Relaxed structures from a DFT study of Ti on Hf's site in HfZrO4 (Cmmm)

They can include metastable forms and reference structures, such as a clean host or a free molecule. Learned potentials proposed many of the starting structures, and made any amorphous part.

A periodic cell (Hf11O48TiZr12, charge +2), relaxed in HSE06:
72
Lattice="6.855 -6.8707 0 -6.855 -6.8707 0 0 0 -9.7154" pbc="T T T"
O -1.328 -10.339 -9.684
O -2.186 -6.861 -9.708
O 4.785 -6.844 -9.705
O -5.372 -6.336 -9.073
O 0.397 -12.555 -8.314
O -0.128 -1.327 -8.195
Zr 0.058 -10.193 -8.121
O 3.413 -8.959 -8.106
O -3.467 -8.933 -8.124
O 0.001 -8.181 -8.102
Zr 3.369 -6.852 -8.09
O -0.028 -5.569 -8.104
O -3.374 -4.728 -8.079
O 3.402 -4.742 -8.105
Zr -0.007 -3.448 -8.115
Zr -3.391 -6.82 -8.023
O -1.317 -10.392 -6.544
Hf -3.427 -10.288 -6.493
O 1.349 -10.324 -6.489
Hf 3.445 -10.275 -6.475
O -4.786 -6.913 -6.455
Hf 0.018 -6.852 -6.462
O 2.094 -6.863 -6.469
O -2.105 -6.847 -6.477
O 4.801 -6.823 -6.523
O -1.328 -3.417 -6.469
O 1.337 -3.407 -6.491
Hf -0.002 -0.169 -6.453
O 0.016 -12.488 -4.885
Zr -0.006 -10.364 -4.879
O -3.396 -8.968 -4.868
O 3.44 -8.959 -4.852
O 0.002 -8.228 -4.888
Zr -3.489 -6.854 -4.886
Zr 3.494 -6.844 -4.871
O -3.427 -4.749 -4.861
O 3.419 -4.738 -4.867
Zr 0.002 -3.486 -4.855
O 0.023 -5.583 -4.848
O 0.01 -1.346 -4.841
Hf 0.077 -6.959 -3.259
O -2.041 -6.873 -3.302
O 2.118 -6.879 -3.254
Hf 0.021 -13.712 -3.217
O 1.327 -10.35 -3.24
Hf -3.428 -10.289 -3.249
O -1.339 -10.345 -3.246
Hf 3.421 -10.285 -3.243
O -4.738 -6.864 -3.205
O 4.794 -6.867 -3.233
O -1.338 -3.442 -3.234
O 1.342 -3.433 -3.234
Zr -3.227 -6.849 -1.772
Zr -0.014 -10.379 -1.615
O 3.448 -8.969 -1.621
O -3.453 -8.928 -1.603
O -0.055 -8.22 -1.617
Zr 3.416 -6.853 -1.642
O -0.032 -5.595 -1.645
O -3.446 -4.78 -1.615
O 3.434 -4.741 -1.628
Zr 0.005 -3.511 -1.625
O -0.051 -12.513 -1.544
O 0.023 -1.315 -1.527
Ti 6.613 -7.048 -0.108
Hf -3.426 -10.294 -0.003
O 1.35 -10.264 -0.026
Hf -0.012 -6.868 -0.021
O 2.064 -6.86 -0.022
O -1.34 -3.467 -0.027
O 1.338 -3.466 -0.009
Hf -3.417 -3.426 -0.003

A periodic cell (Hf11O48TiZr12), relaxed in HSE06:
72
Lattice="6.855 -6.8707 0 -6.855 -6.8707 0 0 0 -9.7154" pbc="T T T"
Ti 0 -13.717 -9.712
O 4.835 -6.872 -9.714
O 0.001 -12.458 -8.188
O 0.001 -1.29 -8.174
Zr 0.001 -10.313 -8.106
O -3.435 -8.985 -8.097
O 3.435 -8.985 -8.096
O 0.001 -8.2 -8.101
Zr -3.461 -6.873 -8.107
Zr 3.459 -6.873 -8.104
O 0.001 -5.544 -8.097
O -3.435 -4.76 -8.097
O 3.437 -4.761 -8.096
Zr 0.001 -3.404 -8.106
O -1.335 -10.331 -6.485
O 1.336 -10.331 -6.485
O -4.774 -6.872 -6.474
O -2.096 -6.874 -6.49
Hf 0 -6.87 -6.483
O 2.098 -6.873 -6.49
O 4.776 -6.872 -6.475
Hf -3.426 -3.438 -6.479
O -1.336 -3.416 -6.482
O 1.338 -3.417 -6.482
Hf 3.428 -3.438 -6.479
Hf 0.001 -0.004 -6.503
O 0.001 -12.431 -4.861
Zr 0.001 -10.323 -4.857
O -3.414 -8.986 -4.858
O 3.416 -8.986 -4.858
O 0.001 -8.2 -4.859
Zr -3.414 -6.873 -4.858
Zr 3.416 -6.873 -4.856
O 0.001 -5.548 -4.858
O -3.415 -4.76 -4.859
O 3.416 -4.76 -4.859
Zr 0.001 -3.428 -4.858
O 0.001 -1.315 -4.857
O -1.335 -10.331 -3.232
O 1.337 -10.332 -3.232
O -4.774 -6.87 -3.241
O -2.096 -6.874 -3.227
Hf 0.002 -6.875 -3.235
O 2.098 -6.874 -3.226
O 4.775 -6.871 -3.242
Hf -3.427 -3.439 -3.237
O -1.336 -3.418 -3.234
O 1.338 -3.417 -3.234
Hf 3.428 -3.439 -3.237
Hf 0.001 -0.009 -3.204
Zr 0 -10.315 -1.61
O -3.434 -8.986 -1.62
O 3.436 -8.986 -1.621
O 0.001 -8.2 -1.616
Zr -3.457 -6.873 -1.611
Zr 3.463 -6.873 -1.608
O 0 -5.544 -1.621
O -3.433 -4.761 -1.62
O 3.436 -4.761 -1.619
Zr 0 -3.413 -1.611
O 0.001 -12.457 -1.527
O 0.001 -1.292 -1.545
O -1.341 -10.294 0
O 1.342 -10.294 0
O -4.833 -6.872 -0.001
O -2.107 -6.872 -0.001
Hf 0.001 -6.859 0
O 2.108 -6.872 0
O -1.341 -3.45 -0.001
O 1.342 -3.45 -0.001
Hf -3.427 -3.438 -0.001
Hf 3.427 -3.438 0

A periodic cell (Hf11O48TiZr12, charge -1, atomic moments summing to 0.9 μB), relaxed in HSE06:
72
Lattice="6.855 -6.8707 0 -6.855 -6.8707 0 0 0 -9.7154" pbc="T T T"
Hf -3.426 -10.306 -9.711
O -1.344 -10.292 -9.711
O 1.347 -10.293 -9.712
O -4.804 -6.87 -9.712
O -2.104 -6.87 -9.711
Hf 0.001 -6.87 -9.711
O 2.105 -6.87 -9.713
O 4.807 -6.87 -9.712
Hf -3.426 -3.434 -9.711
O -1.345 -3.446 -9.712
O 1.347 -3.447 -9.713
O 0.003 -12.401 -8.057
Zr 0.001 -10.346 -8.096
O -3.439 -8.986 -8.092
O 3.441 -8.986 -8.092
O 0.002 -8.192 -8.095
Zr -3.469 -6.87 -8.103
Zr 3.469 -6.869 -8.105
O 0.001 -5.549 -8.095
O -3.439 -4.754 -8.092
O 3.441 -4.753 -8.092
Zr 0.001 -3.393 -8.096
O 0.003 -1.34 -8.053
O -1.345 -10.293 -6.471
O 1.348 -10.293 -6.47
Hf -6.854 -6.87 -6.507
O -4.763 -6.868 -6.463
O -2.092 -6.871 -6.485
Hf 0.001 -6.869 -6.485
O 2.095 -6.87 -6.485
O 4.766 -6.869 -6.464
Hf -3.427 -3.435 -6.474
O -1.346 -3.448 -6.47
O 1.348 -3.449 -6.469
Hf 3.428 -3.435 -6.474
O 0.001 -12.408 -4.854
Zr 0.001 -10.319 -4.855
O -3.428 -8.985 -4.854
O 3.43 -8.985 -4.854
O 0.002 -8.187 -4.854
Zr -3.413 -6.87 -4.856
Zr 3.415 -6.869 -4.855
O 0.001 -5.553 -4.854
O -3.427 -4.755 -4.854
O 3.43 -4.755 -4.854
Zr 0.001 -3.42 -4.855
O 0.001 -1.331 -4.855
Hf -3.426 -10.305 -3.235
O -1.345 -10.292 -3.238
O 1.348 -10.293 -3.238
Hf -6.853 -6.87 -3.206
O -4.763 -6.87 -3.245
O -2.093 -6.87 -3.224
Hf 0.002 -6.869 -3.224
O 2.096 -6.869 -3.223
O 4.764 -6.87 -3.246
Hf -3.426 -3.435 -3.235
O -1.346 -3.447 -3.239
O 1.348 -3.447 -3.238
O -0.001 -12.404 -1.651
O 0 -1.337 -1.653
Zr 0.001 -10.346 -1.614
O -3.439 -8.986 -1.617
O 3.441 -8.986 -1.617
O 0.001 -8.192 -1.614
Zr -3.465 -6.87 -1.604
Zr 3.47 -6.869 -1.603
O 0 -5.548 -1.614
O -3.438 -4.753 -1.616
O 3.442 -4.753 -1.617
Zr 0.001 -3.394 -1.613
Ti -6.853 -6.869 0.001

A periodic cell (Hf11O48TiZr12, charge -2, atomic moments summing to 1.7 μB), relaxed in HSE06:
72
Lattice="6.855 -6.8707 0 -6.855 -6.8707 0 0 0 -9.7154" pbc="T T T"
O -4.699 -6.873 -9.714
Zr -0.003 -10.345 -8.097
O -3.434 -8.992 -8.093
O 3.438 -8.991 -8.094
O -0.001 -8.186 -8.094
Zr -3.451 -6.872 -8.115
Zr 3.46 -6.872 -8.112
O 0 -5.559 -8.094
O -3.435 -4.753 -8.093
O 3.437 -4.753 -8.094
Zr -0.003 -3.4 -8.097
O -0.003 -12.35 -7.988
O -0.004 -1.395 -7.986
O -1.351 -10.274 -6.466
O 1.354 -10.27 -6.467
O -4.754 -6.872 -6.473
O -2.084 -6.873 -6.471
Hf 0.003 -6.872 -6.486
O 2.087 -6.872 -6.472
O 4.756 -6.872 -6.474
O -1.351 -3.47 -6.466
O 1.353 -3.474 -6.467
Hf -3.429 -3.436 -6.474
Hf 3.426 -3.437 -6.475
Hf 0.003 -0.001 -6.517
O 0.001 -12.403 -4.858
Zr 0.001 -10.323 -4.858
O -3.442 -8.986 -4.859
O 3.443 -8.986 -4.857
O 0.001 -8.192 -4.858
Zr -3.413 -6.872 -4.861
Zr 3.415 -6.872 -4.855
O 0.001 -5.552 -4.858
O -3.442 -4.758 -4.859
O 3.443 -4.758 -4.857
Zr 0.001 -3.421 -4.858
O 0.001 -1.341 -4.858
Hf -3.425 -10.307 -3.241
O -1.352 -10.27 -3.249
O 1.353 -10.274 -3.249
O -4.754 -6.872 -3.243
O -2.085 -6.872 -3.244
Hf -0.001 -6.872 -3.23
O 2.086 -6.871 -3.245
O 4.755 -6.872 -3.243
O -1.352 -3.474 -3.249
O 1.353 -3.47 -3.25
Hf -3.425 -3.437 -3.241
Hf -0.001 -0.001 -3.199
O 0.005 -12.349 -1.73
O 0.005 -1.394 -1.728
Zr 0.005 -10.344 -1.62
O -3.436 -8.991 -1.622
O 3.436 -8.991 -1.623
O 0.002 -8.185 -1.623
Zr -3.458 -6.872 -1.604
Zr 3.452 -6.872 -1.602
O 0.003 -5.558 -1.622
O -3.437 -4.753 -1.622
O 3.436 -4.753 -1.623
Zr 0.005 -3.399 -1.62
O -1.35 -10.294 0
O 1.351 -10.293 0
O -2.079 -6.871 -0.002
Hf 0.001 -6.872 -0.001
O 2.081 -6.873 0.001
O 4.701 -6.872 -0.002
O -1.35 -3.451 -0.001
O 1.351 -3.45 0
Hf -3.427 -3.437 0
Hf 3.428 -3.437 -0.001
Ti 0.001 -0.001 0

A periodic cell (Hf11O48TiZr12, charge -4, atomic moments summing to 3.3 μB), relaxed in HSE06:
72
Lattice="6.855 -6.8707 0 -6.855 -6.8707 0 0 0 -9.7154" pbc="T T T"
O 1.331 -10.304 -9.713
Hf 3.41 -10.316 -9.713
O -2.029 -6.885 -9.658
Hf 0.005 -6.881 -9.713
O 2.097 -6.875 -9.711
O 1.451 -3.509 -9.704
O -4.796 -6.907 -9.63
Zr -3.451 -6.88 -8.158
Zr -0.002 -3.394 -8.165
Zr 0 -10.355 -8.088
O -3.392 -9.009 -8.092
O 3.417 -8.994 -8.088
O 0.033 -8.199 -8.084
Zr 3.479 -6.877 -8.112
O 0.027 -5.565 -8.099
O -3.466 -4.754 -8.091
O 3.493 -4.768 -8.086
O -0.033 -12.359 -7.977
O -0.044 -1.381 -7.976
O -1.337 -10.259 -6.463
O 1.35 -10.291 -6.466
Hf -6.822 -6.878 -6.507
O -4.764 -6.892 -6.471
O -2.063 -6.865 -6.469
Hf -0.012 -6.863 -6.484
O 2.096 -6.864 -6.481
O 4.755 -6.89 -6.467
Hf -3.404 -3.455 -6.477
Hf 3.415 -3.438 -6.479
O -1.372 -3.489 -6.436
O 1.383 -3.456 -6.444
O -0.031 -12.397 -4.862
Zr 0.004 -10.323 -4.857
O -3.405 -8.999 -4.855
O 3.42 -8.989 -4.859
O 0.036 -8.195 -4.858
Zr 3.422 -6.881 -4.861
O 0.039 -5.555 -4.859
O -3.462 -4.761 -4.855
O 3.475 -4.77 -4.861
Zr 0.004 -3.419 -4.859
O -0.03 -1.338 -4.861
Zr -3.403 -6.882 -4.835
O 1.35 -10.287 -3.25
O -4.814 -6.884 -3.338
O -2.029 -6.858 -3.298
O -1.37 -3.488 -3.274
O 1.385 -3.47 -3.28
O -1.337 -10.268 -3.246
Hf -6.845 -6.879 -3.196
Hf 0.003 -6.864 -3.23
O 2.103 -6.864 -3.239
O 4.748 -6.891 -3.248
Hf -3.401 -3.448 -3.237
Hf 3.416 -3.447 -3.239
O -0.016 -12.367 -1.716
O -0.013 -1.393 -1.745
Zr 0.01 -10.354 -1.626
O -3.409 -9.008 -1.627
O 3.41 -8.992 -1.626
O 0.03 -8.202 -1.626
Zr -3.46 -6.877 -1.601
Zr 3.461 -6.88 -1.596
O 0.03 -5.569 -1.612
O -3.483 -4.754 -1.627
O 3.484 -4.77 -1.628
Zr 0.01 -3.4 -1.551
Hf -3.398 -10.311 -0.003
O -1.317 -10.288 -0.003
O 4.726 -6.902 -0.003
O -1.439 -3.525 -0.01
Ti 0.008 -0.036 -0.002

A periodic cell (Hf11O48TiZr12, charge +1, atomic moments summing to 0.8 μB), relaxed in HSE06:
72
Lattice="6.855 -6.8707 0 -6.855 -6.8707 0 0 0 -9.7154" pbc="T T T"
O -1.336 -10.303 -9.692
O 1.337 -10.302 -9.692
O -4.872 -6.862 -9.698
O 4.874 -6.862 -9.698
Hf -3.423 -3.437 -9.713
Hf 3.425 -3.437 -9.713
O 0 -12.418 -8.154
O 0.001 -1.281 -8.186
Zr 0.001 -10.147 -8.096
O -3.43 -8.98 -8.097
O 3.431 -8.98 -8.097
O 0.001 -8.134 -8.095
Zr -3.452 -6.868 -8.105
Zr 3.453 -6.868 -8.104
O 0.001 -5.527 -8.098
O -3.428 -4.757 -8.094
O 3.429 -4.757 -8.094
Zr 0.001 -3.415 -8.11
O -1.334 -10.324 -6.495
O 1.336 -10.325 -6.495
O -4.798 -6.857 -6.489
O -2.095 -6.859 -6.487
O 2.096 -6.859 -6.487
O 4.799 -6.858 -6.489
Hf 0.001 -6.82 -6.463
Hf -3.423 -3.435 -6.479
O -1.332 -3.405 -6.477
O 1.333 -3.405 -6.477
Hf 3.425 -3.435 -6.479
Hf 0.001 -0.131 -6.44
O 0.001 -12.455 -4.873
Zr 0.001 -10.335 -4.863
O -3.416 -8.979 -4.861
O 3.417 -8.979 -4.861
O 0.002 -8.206 -4.875
Zr -3.415 -6.864 -4.857
Zr 3.416 -6.864 -4.857
O -3.417 -4.753 -4.856
O 3.419 -4.753 -4.856
O 0.001 -5.56 -4.832
Zr 0.001 -3.463 -4.847
O 0.001 -1.337 -4.823
Hf 0.001 -13.699 -3.232
Hf -3.423 -10.298 -3.236
O -1.328 -10.34 -3.23
O 1.33 -10.339 -3.23
Hf 3.425 -10.298 -3.235
O -4.78 -6.869 -3.243
O -2.098 -6.882 -3.225
Hf 0.001 -6.935 -3.235
O 2.099 -6.882 -3.225
O 4.782 -6.869 -3.243
O -1.339 -3.427 -3.229
O 1.34 -3.427 -3.229
Zr 0.001 -10.346 -1.596
O -3.436 -8.979 -1.613
O 3.439 -8.979 -1.613
O 0 -8.213 -1.597
Zr -3.459 -6.865 -1.615
Zr 3.461 -6.864 -1.615
O 0.001 -5.564 -1.639
O -3.443 -4.755 -1.62
O 3.446 -4.755 -1.62
Zr 0.001 -3.49 -1.62
O 0.001 -1.308 -1.554
O 0.001 -12.489 -1.536
Ti 0.001 -0.142 -0.125
O -2.108 -6.859 -0.004
O 2.109 -6.859 -0.005
Hf 0.001 -6.834 -0.012
O -1.339 -3.454 -0.008
O 1.341 -3.454 -0.008

A periodic cell (Hf11O48TiZr12, charge +2), relaxed in DD-RSH-CAM:
72
Lattice="6.855 -6.8707 0 -6.855 -6.8707 0 0 0 -9.7154" pbc="T T T"
O -1.322 -10.354 -9.697
O -2.185 -6.866 -9.703
O 4.771 -6.825 -9.707
O -5.377 -6.37 -9.094
O 0.42 -12.554 -8.344
O -0.149 -1.3 -8.181
Zr 0.048 -10.189 -8.127
O 3.422 -8.957 -8.111
O -3.453 -8.942 -8.137
O 0 -8.182 -8.111
Zr 3.368 -6.846 -8.09
O -0.018 -5.557 -8.104
O -3.386 -4.736 -8.077
O 3.391 -4.744 -8.115
Zr -0.018 -3.431 -8.115
Zr -3.385 -6.828 -8.009
O -1.33 -10.408 -6.556
Hf -3.437 -10.292 -6.495
O 1.331 -10.338 -6.488
Hf 3.436 -10.278 -6.47
O 2.11 -6.865 -6.456
O -2.112 -6.843 -6.46
Hf 0.028 -6.843 -6.459
O 4.802 -6.775 -6.536
O -1.33 -3.402 -6.458
O 1.327 -3.381 -6.49
O -4.78 -6.959 -6.445
Hf -0.001 -0.161 -6.446
O 0.056 -12.485 -4.871
Zr -0.014 -10.368 -4.886
O -3.402 -8.97 -4.864
O 0.002 -8.229 -4.884
Zr -3.491 -6.863 -4.875
Zr 3.511 -6.844 -4.874
O 0.036 -5.576 -4.856
O -3.431 -4.76 -4.858
O 3.417 -4.744 -4.863
Zr -0.001 -3.479 -4.854
O 3.433 -8.963 -4.85
O -0.003 -1.345 -4.846
O -1.339 -10.374 -3.258
O 1.319 -10.367 -3.251
Hf -3.436 -10.294 -3.25
Hf 0.093 -6.96 -3.263
O -2.02 -6.896 -3.312
O 2.14 -6.87 -3.268
Hf 0.028 -13.709 -3.214
Hf 3.417 -10.292 -3.241
O -4.715 -6.87 -3.177
O 4.8 -6.871 -3.246
O -1.338 -3.445 -3.247
O 1.326 -3.424 -3.236
Zr -3.194 -6.853 -1.774
Zr -0.016 -10.376 -1.617
O 3.439 -8.965 -1.611
O -3.436 -8.939 -1.591
O -0.023 -8.218 -1.607
Zr 3.422 -6.85 -1.647
O -0.046 -5.591 -1.645
O -3.438 -4.78 -1.598
O 3.423 -4.75 -1.625
Zr -0.007 -3.509 -1.627
O -0.086 -12.511 -1.548
O 0.001 -1.322 -1.528
Ti 6.6 -7.041 -0.108
Hf 3.433 -10.297 0.001
O 1.343 -10.239 -0.021
Hf 0.005 -6.855 -0.018
O 2.076 -6.825 -0.018
O -1.339 -3.474 -0.019
O 1.316 -3.456 -0.01
Hf 3.422 -3.431 -0.003

A periodic cell (Hf11O48TiZr12), relaxed in DD-RSH-CAM:
72
Lattice="6.855 -6.8707 0 -6.855 -6.8707 0 0 0 -9.7154" pbc="T T T"
Ti 0.001 -13.721 -9.712
O 0.002 -12.462 -8.179
O 0.002 -1.292 -8.168
Zr 0.001 -10.318 -8.107
O -3.435 -8.982 -8.105
O 3.436 -8.982 -8.105
O 0 -8.202 -8.108
Zr -3.475 -6.871 -8.106
Zr 3.476 -6.872 -8.106
O 0 -5.544 -8.106
O -3.434 -4.76 -8.106
O 3.435 -4.76 -8.106
Zr 0.001 -3.408 -8.108
O -1.333 -10.348 -6.478
O 1.334 -10.349 -6.478
O -4.773 -6.873 -6.462
O -2.104 -6.873 -6.486
Hf 0 -6.87 -6.483
O 2.107 -6.873 -6.487
O 4.776 -6.873 -6.462
Hf -3.426 -3.437 -6.477
O -1.333 -3.4 -6.476
O 1.334 -3.4 -6.475
Hf 3.427 -3.437 -6.478
Hf 0.001 -0.006 -6.498
O 0 -12.432 -4.858
Zr 0.001 -10.329 -4.858
O -3.416 -8.985 -4.858
O 3.416 -8.985 -4.858
O 0.001 -8.201 -4.858
Zr -3.412 -6.872 -4.858
Zr 3.415 -6.872 -4.857
O 0 -5.545 -4.858
O -3.416 -4.759 -4.858
O 3.417 -4.759 -4.858
Zr 0 -3.424 -4.859
O 0 -1.315 -4.858
O -4.773 -6.871 -3.254
O 4.776 -6.871 -3.253
O -1.333 -10.348 -3.24
O 1.335 -10.349 -3.24
O -2.105 -6.873 -3.229
Hf 0.001 -6.873 -3.234
O 2.106 -6.873 -3.23
Hf -3.426 -3.437 -3.239
O -1.332 -3.401 -3.242
O 1.334 -3.4 -3.242
Hf 3.427 -3.437 -3.239
Hf 0.002 -0.009 -3.211
Zr 0.001 -10.321 -1.61
O -3.435 -8.982 -1.611
O 3.436 -8.982 -1.611
O 0 -8.202 -1.609
Zr -3.475 -6.871 -1.61
Zr 3.477 -6.871 -1.609
O 0 -5.544 -1.61
O -3.435 -4.76 -1.61
O 3.435 -4.76 -1.611
Zr 0.001 -3.41 -1.609
O 0.001 -12.461 -1.537
O 0.001 -1.293 -1.549
O -1.331 -10.288 -0.001
O 1.334 -10.288 -0.001
O -4.857 -6.871 0
O -2.132 -6.871 -0.001
Hf 0.001 -6.864 0
O 2.134 -6.871 0
O 4.86 -6.872 -0.001
O -1.332 -3.457 0
O 1.334 -3.458 0
Hf -3.426 -3.436 -0.001
Hf 3.428 -3.436 0

A periodic cell (Hf11O48TiZr12, charge -1, atomic moments summing to 0.9 μB), relaxed in DD-RSH-CAM:
72
Lattice="6.855 -6.8707 0 -6.855 -6.8707 0 0 0 -9.7154" pbc="T T T"
Hf -3.426 -10.305 -9.713
O -1.334 -10.293 -9.713
O 1.338 -10.292 -9.713
O -4.797 -6.869 -9.712
O -2.122 -6.87 -9.714
Hf 0.001 -6.871 -9.713
O 2.124 -6.87 -9.713
O 4.799 -6.87 -9.713
Hf -3.426 -3.434 -9.713
O -1.333 -3.444 -9.713
O 1.337 -3.446 -9.713
Ti 0.001 0 -9.711
Zr 0.001 -10.343 -8.096
O -3.439 -8.984 -8.1
O 3.441 -8.984 -8.101
O 0 -8.192 -8.105
Zr -3.468 -6.87 -8.105
Zr 3.47 -6.87 -8.104
O 0 -5.549 -8.105
O -3.438 -4.756 -8.101
O 3.441 -4.756 -8.102
Zr 0.001 -3.397 -8.095
O -0.001 -12.397 -8.033
O 0 -1.343 -8.028
Hf -3.426 -10.306 -6.472
O -1.34 -10.279 -6.462
O 1.344 -10.278 -6.462
Hf -6.854 -6.869 -6.49
O -4.754 -6.867 -6.453
O -2.099 -6.87 -6.479
Hf 0.001 -6.87 -6.485
O 2.101 -6.87 -6.48
O 4.757 -6.867 -6.452
O -1.34 -3.462 -6.462
O 1.344 -3.464 -6.462
Hf -3.426 -3.435 -6.472
O 0.001 -12.4 -4.853
Zr 0.002 -10.308 -4.856
O -3.43 -8.983 -4.856
O 3.432 -8.983 -4.856
O 0.001 -8.186 -4.856
Zr -3.405 -6.87 -4.855
Zr 3.407 -6.87 -4.855
O 0.001 -5.554 -4.856
O -3.43 -4.757 -4.856
O 3.432 -4.757 -4.855
Zr 0.002 -3.431 -4.855
O 0.001 -1.339 -4.854
O -4.755 -6.869 -3.257
O 4.757 -6.869 -3.256
Hf -3.426 -10.305 -3.237
O -1.34 -10.279 -3.247
O 1.344 -10.279 -3.247
Hf -6.854 -6.87 -3.214
O -2.099 -6.869 -3.227
Hf 0.001 -6.87 -3.224
O 2.101 -6.869 -3.228
O -1.34 -3.46 -3.247
O 1.344 -3.461 -3.247
Hf -3.426 -3.435 -3.237
O 0.001 -12.399 -1.666
O 0.001 -1.342 -1.669
Zr 0.002 -10.343 -1.614
O -3.439 -8.983 -1.609
O 3.44 -8.983 -1.608
O 0.001 -8.193 -1.605
Zr -3.468 -6.87 -1.605
Zr 3.471 -6.87 -1.605
O 0.001 -5.548 -1.605
O -3.439 -4.756 -1.608
O 3.44 -4.756 -1.608
Zr 0.002 -3.397 -1.614

A periodic cell (Hf11O48TiZr12, charge -2, atomic moments summing to 1.8 μB), relaxed in DD-RSH-CAM:
72
Lattice="6.855 -6.8707 0 -6.855 -6.8707 0 0 0 -9.7154" pbc="T T T"
O -4.686 -6.872 -9.712
O -2.081 -6.874 -9.714
Zr 0 -10.347 -8.094
O -3.436 -8.989 -8.104
O 3.44 -8.989 -8.105
O 0.001 -8.192 -8.104
Zr -3.451 -6.872 -8.115
Zr 3.459 -6.872 -8.116
O 0.001 -5.552 -8.103
O -3.435 -4.755 -8.104
O 3.439 -4.755 -8.104
Zr -0.001 -3.397 -8.094
O 0.009 -12.351 -7.965
O 0.009 -1.392 -7.965
O -1.348 -10.236 -6.459
O 1.353 -10.233 -6.458
O -4.741 -6.872 -6.462
O -2.085 -6.874 -6.462
Hf 0.002 -6.872 -6.487
O 2.09 -6.874 -6.465
O 4.743 -6.871 -6.462
O -1.348 -3.509 -6.459
O 1.353 -3.511 -6.458
Hf -3.427 -3.436 -6.477
Hf 3.428 -3.436 -6.477
Hf 0.002 -0.001 -6.51
O 0.001 -12.397 -4.858
Zr 0.001 -10.309 -4.858
O -3.448 -8.988 -4.858
O 3.45 -8.988 -4.858
O 0 -8.189 -4.858
Zr -3.411 -6.872 -4.86
Zr 3.413 -6.872 -4.856
O 0.001 -5.554 -4.858
O -3.447 -4.756 -4.858
O 3.448 -4.756 -4.858
Zr 0.001 -3.434 -4.858
O 0 -1.346 -4.858
O -1.35 -10.234 -3.258
O 1.35 -10.234 -3.257
O -4.741 -6.872 -3.254
O -2.088 -6.873 -3.251
O 2.087 -6.874 -3.254
O 4.742 -6.872 -3.254
O -1.35 -3.51 -3.258
O 1.35 -3.509 -3.257
Hf -0.001 -6.872 -3.229
Hf -3.426 -3.436 -3.239
Hf 3.429 -3.437 -3.239
Hf -0.001 0 -3.206
O -0.008 -12.351 -1.752
O -0.008 -1.392 -1.751
Zr 0.003 -10.346 -1.622
O -3.438 -8.989 -1.611
O 3.437 -8.989 -1.612
O 0 -8.192 -1.613
Zr -3.458 -6.872 -1.6
Zr 3.452 -6.872 -1.601
O 0 -5.552 -1.613
O -3.438 -4.755 -1.612
O 3.436 -4.755 -1.613
Zr 0.003 -3.397 -1.622
O -1.336 -10.303 0
O 1.339 -10.3 -0.001
Hf 0.001 -6.872 0
O 2.083 -6.874 -0.002
O 4.687 -6.87 -0.004
Hf -3.426 -3.437 0
O -1.336 -3.445 0
O 1.339 -3.444 0
Hf 3.429 -3.437 0
Ti 0 -0.001 0

A periodic cell (Hf11O48TiZr12, charge -4, atomic moments summing to 3.3 μB), relaxed in DD-RSH-CAM:
72
Lattice="6.855 -6.8707 0 -6.855 -6.8707 0 0 0 -9.7154" pbc="T T T"
Hf 0.007 -6.888 -9.713
O -4.759 -6.928 -9.617
O -2.018 -6.892 -9.644
Zr -3.446 -6.879 -8.153
Zr 0 -3.398 -8.164
Zr -0.003 -10.358 -8.085
O -3.385 -9.011 -8.093
O 3.417 -8.986 -8.097
O 0.019 -8.207 -8.091
Zr 3.47 -6.874 -8.11
O 0.033 -5.564 -8.114
O 3.46 -4.767 -8.096
O -3.465 -4.748 -8.104
O -0.008 -12.36 -7.953
O -0.015 -1.384 -7.961
O 1.346 -10.253 -6.458
O -1.344 -10.244 -6.454
Hf -6.81 -6.885 -6.5
O -4.738 -6.89 -6.456
O -2.059 -6.857 -6.451
Hf -0.01 -6.867 -6.488
O 2.105 -6.867 -6.47
O 4.752 -6.889 -6.461
Hf -3.407 -3.45 -6.478
Hf 3.404 -3.439 -6.478
O -1.376 -3.532 -6.43
O 1.377 -3.511 -6.433
O -0.009 -12.395 -4.861
Zr 0.002 -10.313 -4.861
O -3.426 -8.994 -4.856
O 3.435 -8.984 -4.861
O 0.023 -8.192 -4.861
Zr 3.423 -6.877 -4.862
O 0.043 -5.568 -4.863
O -3.472 -4.753 -4.856
O 3.464 -4.767 -4.86
Zr 0.001 -3.444 -4.86
O -0.015 -1.356 -4.864
Zr -3.403 -6.878 -4.817
O -1.343 -10.249 -3.263
O 1.343 -10.246 -3.262
O -4.809 -6.925 -3.324
O 2.111 -6.868 -3.25
O 4.742 -6.885 -3.263
O -2.01 -6.831 -3.307
O -1.376 -3.529 -3.286
O 1.375 -3.522 -3.285
Hf 0.009 -6.866 -3.227
Hf -3.406 -3.44 -3.24
Hf 3.403 -3.441 -3.241
Hf 0.02 -0.021 -3.208
O -0.007 -12.365 -1.751
O -0.016 -1.391 -1.751
Zr 0.002 -10.357 -1.633
O -3.396 -9.005 -1.623
O 3.419 -8.981 -1.621
O 0.014 -8.207 -1.617
Zr -3.443 -6.873 -1.601
Zr 3.464 -6.873 -1.605
O 0.033 -5.567 -1.595
O 3.46 -4.766 -1.62
O -3.491 -4.739 -1.619
Zr 0.002 -3.4 -1.554
Hf -3.405 -10.303 -0.002
O -1.311 -10.316 -0.002
O 1.309 -10.299 0.001
Hf 3.401 -10.306 -0.002
O 2.107 -6.894 -0.002
O 4.696 -6.875 -0.002
O -1.446 -3.486 -0.005
O 1.449 -3.472 0
Ti 0.008 -0.017 0
